Magnetic moments of EuAg2Ga (Pnma)

The starting structure is that of GdPd2Ga (Pnma), with Gd replaced by Eu, and Pd replaced by Ag.

Method
VASP relaxed the atoms and the lattice in PBE+U, with PBE PAW potentials (Ga_d, Ag, Eu), a 520 eV cutoff, Gaussian smearing of 0.1 eV, U = 6 eV on Eu f and 3×4×5 k-points along the computed cell's own vectors. The spins are collinear and spin–orbit coupling is left out, so no moment has an orbital part. An atom's moment is the part within a sphere round it, so the atoms' moments needn't add up to the cell's. In a test, a search of spin orders like the one below ended with antiparallel spins for three in four known antiferromagnets, and with parallel ones for seven in eight ferromagnets.

Computing times, on virtual CPUs of a shared server
Method | k-points | Work | Runs | Total CPU time
PBE+U (VASP) | 3×4×5 | 1 cell of 16 atoms, relaxed | 6 | 14 h
A total includes any relaxation, mostly from another method's geometry, and further runs for band edges, spin states, other properties or references, whose cells and meshes can differ.

The PBE+U formation energy is against the pure elements, each relaxed by the same method, and has no fitted corrections. In a test on known compounds, such values lay typically 0.05 eV per atom from measured enthalpies, and over 0.18 in one case of ten. It doesn't show whether the crystal is stable against other compounds.

Structure
The crystal is orthorhombic, Pnma (No. 62), with a = 8.111 Å, b = 7.486 Å, c = 6.022 Å. These and the sites are of the conventional cell, and the computed one has 16 atoms.

Element | Site | Position | Spin moment in PBE+U (μB)
Ga | 4c | 0.3737, 1/4, 0.1353 | 0.00
Ag | 8d | 0.1759, 0.0573, 0.4073 | 0.00
Eu | 4c | 0.0309, 1/4, 0.8635 | 6.75

Results
Net spin moment of the 16-atom cell: PBE+U gives 28.61 μB
Formation energy: PBE+U gives −0.309 eV/atom
Volume: PBE+U gives 22.85 Å³ per atom

In PBE+U the state given has parallel spins, and no gap or one of under 0.1 eV. Its spins started with sizes of 7 μB on Eu. The crystal was first relaxed from a start with parallel spins, and two other patterns of signs were then tried at that geometry. The first state is the one given. The nearest other had antiparallel spins that cancel, and lay within 1 meV per atom of Eu of it, above or below. So small a difference leaves the true order open. The relaxation kept the symmetry of the atoms and their starting spins. Any distortions of under 0.02 Å were then averaged out.